Relaxed structures: SrCuTeO6

Biaxial strain was applied to SrCuTeO6 in the (0001) plane. Positive strain is tensile. Indices refer to the conventional cell of the ordered crystal (P-31c). The atoms and the rest of the lattice relaxed, so that the only stress is the imposed one.

SrCuTeO6 (P-31c), +0.8% biaxial strain in the (0001) plane, relaxed in r2SCAN (VASP):
{"group": "P-31c", "cell": {"a": 5.142, "c": 10.749}, "sites": [["Cu", "2c", "1/3", "2/3", 0.25], ["O", "12i", 0.0032, 0.3865, 0.8514], ["Sr", "2b", 0, 0, 0], ["Te", "2d", "1/3", "2/3", 0.75]]}

SrCuTeO6 (P-31c), +0.8% biaxial strain in the (0001) plane, relaxed in PBEsol (VASP):
{"group": "P-31c", "cell": {"a": 5.15, "c": 10.681}, "sites": [["Cu", "2c", "1/3", "2/3", 0.25], ["O", "12i", 0.001, 0.3853, 0.8529], ["Sr", "2b", 0, 0, 0], ["Te", "2d", "1/3", "2/3", 0.75]]}

SrCuTeO6 (P-31c), +1.6% biaxial strain in the (0001) plane, relaxed in r2SCAN (VASP):
{"group": "P-31c", "cell": {"a": 5.183, "c": 10.66}, "sites": [["Cu", "2c", "1/3", "2/3", 0.25], ["O", "12i", 0.004, 0.388, 0.8519], ["Sr", "2b", 0, 0, 0], ["Te", "2d", "1/3", "2/3", 0.75]]}

SrCuTeO6 (P-31c), +1.6% biaxial strain in the (0001) plane, relaxed in PBEsol (VASP):
{"group": "P-31c", "cell": {"a": 5.191, "c": 10.596}, "sites": [["Cu", "2c", "1/3", "2/3", 0.25], ["O", "12i", 0.0017, 0.3867, 0.8533], ["Sr", "2b", 0, 0, 0], ["Te", "2d", "1/3", "2/3", 0.75]]}

SrCuTeO6 (P-31c), +2.4% biaxial strain in the (0001) plane, relaxed in r2SCAN (VASP):
{"group": "P-31c", "cell": {"a": 5.224, "c": 10.58}, "sites": [["Cu", "2c", "1/3", "2/3", 0.25], ["O", "12i", 0.0048, 0.3894, 0.8523], ["Sr", "2b", 0, 0, 0], ["Te", "2d", "1/3", "2/3", 0.75]]}

SrCuTeO6 (P-31c), +2.4% biaxial strain in the (0001) plane, relaxed in PBEsol (VASP):
{"group": "P-31c", "cell": {"a": 5.232, "c": 10.512}, "sites": [["Cu", "2c", "1/3", "2/3", 0.25], ["O", "12i", 0.0024, 0.388, 0.8537], ["Sr", "2b", 0, 0, 0], ["Te", "2d", "1/3", "2/3", 0.75]]}

SrCuTeO6 (P-31c), +2.4% biaxial strain in the (0001) plane, other dimensions held, relaxed in r2SCAN (VASP):
{"group": "P-31c", "cell": {"a": 5.224, "c": 10.825}, "sites": [["Cu", "2c", "1/3", "2/3", 0.25], ["O", "12i", 0.0052, 0.3888, 0.8504], ["Sr", "2b", 0, 0, 0], ["Te", "2d", "1/3", "2/3", 0.75]]}

SrCuTeO6 (P-31c), +2.4% biaxial strain in the (0001) plane, other dimensions held, relaxed in PBEsol (VASP):
{"group": "P-31c", "cell": {"a": 5.232, "c": 10.767}, "sites": [["Cu", "2c", "1/3", "2/3", 0.25], ["O", "12i", 0.0028, 0.3874, 0.8517], ["Sr", "2b", 0, 0, 0], ["Te", "2d", "1/3", "2/3", 0.75]]}
